Relaxed structures: TiPtSe2Te2

Biaxial strain was applied to TiPtSe2Te2 in the (0001) plane. Positive strain is tensile. Indices refer to the conventional cell of the ordered crystal (P3m1). The atoms and the rest of the lattice relaxed, so that the only stress is the imposed one.

TiPtSe2Te2 (P3m1), relaxed in PBE+D3(BJ) (VASP):
{"group": "P3m1", "cell": {"a": 3.781, "c": 22.218}, "sites": [["Pt", "1b", "1/3", "2/3", 0.513], ["Pt", "1b", "1/3", "2/3", 0.7437], ["Se", "1c", "2/3", "1/3", 0.0563], ["Se", "1c", "2/3", "1/3", 0.3264], ["Se", "1c", "2/3", "1/3", 0.5719], ["Se", "1c", "2/3", "1/3", 0.8032], ["Te", "1a", 0, 0, 0.1852], ["Te", "1a", 0, 0, 0.4463], ["Te", "1a", 0, 0, 0.6782], ["Te", "1a", 0, 0, 0.9165], ["Ti", "1b", "1/3", "2/3", 0.2638], ["Ti", "1b", "1/3", "2/3", 0.9955]]}

TiPtSe2Te2 (P3m1), -0.75% biaxial strain in the (0001) plane, relaxed in PBE+D3(BJ) (VASP):
{"group": "P3m1", "cell": {"a": 3.752, "c": 22.384}, "sites": [["Pt", "1b", "1/3", "2/3", 0.5128], ["Pt", "1b", "1/3", "2/3", 0.7442], ["Se", "1c", "2/3", "1/3", 0.0567], ["Se", "1c", "2/3", "1/3", 0.3258], ["Se", "1c", "2/3", "1/3", 0.572], ["Se", "1c", "2/3", "1/3", 0.8039], ["Te", "1a", 0, 0, 0.1847], ["Te", "1a", 0, 0, 0.4458], ["Te", "1a", 0, 0, 0.6783], ["Te", "1a", 0, 0, 0.9168], ["Ti", "1b", "1/3", "2/3", 0.2633], ["Ti", "1b", "1/3", "2/3", 0.9956]]}

TiPtSe2Te2 (P3m1), +0.75% biaxial strain in the (0001) plane, relaxed in PBE+D3(BJ) (VASP):
{"group": "P3m1", "cell": {"a": 3.809, "c": 22.054}, "sites": [["Pt", "1b", "1/3", "2/3", 0.513], ["Pt", "1b", "1/3", "2/3", 0.7433], ["Se", "1c", "2/3", "1/3", 0.0559], ["Se", "1c", "2/3", "1/3", 0.3269], ["Se", "1c", "2/3", "1/3", 0.5717], ["Se", "1c", "2/3", "1/3", 0.8026], ["Te", "1a", 0, 0, 0.1857], ["Te", "1a", 0, 0, 0.4468], ["Te", "1a", 0, 0, 0.6781], ["Te", "1a", 0, 0, 0.9162], ["Ti", "1b", "1/3", "2/3", 0.2644], ["Ti", "1b", "1/3", "2/3", 0.9954]]}

TiPtSe2Te2 (P3m1), +1.5% biaxial strain in the (0001) plane, relaxed in PBE+D3(BJ) (VASP):
{"group": "P3m1", "cell": {"a": 3.837, "c": 21.883}, "sites": [["Pt", "1b", "1/3", "2/3", 0.5131], ["Pt", "1b", "1/3", "2/3", 0.7429], ["Se", "1c", "2/3", "1/3", 0.0556], ["Se", "1c", "2/3", "1/3", 0.3273], ["Se", "1c", "2/3", "1/3", 0.5716], ["Se", "1c", "2/3", "1/3", 0.802], ["Te", "1a", 0, 0, 0.1862], ["Te", "1a", 0, 0, 0.4472], ["Te", "1a", 0, 0, 0.678], ["Te", "1a", 0, 0, 0.916], ["Ti", "1b", "1/3", "2/3", 0.2648], ["Ti", "1b", "1/3", "2/3", 0.9954]]}

TiPtSe2Te2 (P3m1), +1.5% biaxial strain in the (0001) plane, other dimensions held, relaxed in PBE+D3(BJ) (VASP):
{"group": "P3m1", "cell": {"a": 3.837, "c": 22.22}, "sites": [["Pt", "1b", "1/3", "2/3", 0.5137], ["Pt", "1b", "1/3", "2/3", 0.7427], ["Se", "1c", "2/3", "1/3", 0.0542], ["Se", "1c", "2/3", "1/3", 0.3266], ["Se", "1c", "2/3", "1/3", 0.5715], ["Se", "1c", "2/3", "1/3", 0.8011], ["Te", "1a", 0, 0, 0.1871], ["Te", "1a", 0, 0, 0.4485], ["Te", "1a", 0, 0, 0.6786], ["Te", "1a", 0, 0, 0.9161], ["Ti", "1b", "1/3", "2/3", 0.2651], ["Ti", "1b", "1/3", "2/3", 0.9947]]}
